Crystal record: CaY3Bi4 (P2/c)

The starting structure is a calculated one from the Alexandria database (agm006012569).

We optimised the atoms and lattice with plane-wave r2SCAN in our DFT code, keeping the symmetry. We then ran the hybrid HSE06 (our DFT code) and r2SCAN+SOC (our DFT code) on the result. For comparison we relaxed it with PBEsol (our DFT code).

Computing times, on virtual CPUs of a shared Intel Xeon server
Method | k-points | One run
r2SCAN (our DFT code) | 5×4×5 | 3.2 min on 2 CPUs
r2SCAN (VASP) | 5×4×5 | not given
PBEsol (our DFT code) | 5×4×5 | 1.9 min on 2 CPUs
r2SCAN+SOC (our DFT code) | 5×4×5 | 1.8 min on 8 CPUs
HSE06 (our DFT code) | 5×4×5 | 92 s on 16 CPUs
HSEsol (our DFT code) | 5×4×5 | 95 s on 16 CPUs
One run is the wall time to compute the 16-atom cell from scratch, at fixed geometry with those k-points, plus any analysis of its bands, orbitals and charges, which differs between methods.

HSE06 tends to make a metal's bands too wide and its moments too large, so a GGA is often nearer to measurement. The density of states is a broadened average over interpolated bands, and can be 20% or more from the value at the Fermi level itself.

Property | Method and value
Formation energy (eV/atom) | r2SCAN gives −1.061, PBEsol gives −0.891
Volume per atom (Å³) | r2SCAN gives 32.19, PBEsol gives 30.95
Bulk modulus (GPa) | PBEsol gives 52
Density of states within 0.4 eV of E_F (states/eV per atom) | r2SCAN gives 0.39, HSE06 gives 0.34, PBEsol gives 0.42, r2SCAN+SOC gives 0.31
Shear modulus (GPa) | PBEsol gives 23
Debye temperature from elasticity (K) | PBEsol gives 184
Highest phonon at Γ (cm⁻¹) | PBEsol gives 178

It has no band gap in r2SCAN, and the states at the Fermi level are mainly Bi p. It has none in HSE06 or HSEsol either.

At 0 K, PBEsol finds no imaginary vibration at the zone centre.

data_CaY3Bi4
_symmetry_space_group_name_H-M 'P2/c'
_symmetry_Int_Tables_number 13
_cell_length_a 7.805
_cell_length_b 9.007
_cell_length_c 7.774
_cell_angle_alpha 90
_cell_angle_beta 109.53
_cell_angle_gamma 90
loop_
_atom_site_label
_atom_site_fract_x
_atom_site_fract_y
_atom_site_fract_z
Ca1 0 0.1235 0.25
Y1 0 0.6265 0.25
Y2 0.5 0.3742 0.25
Y3 0.5 0.1237 0.75
Bi1 0.2516 0.622 0.0028
Bi2 0.7439 0.1285 0.5006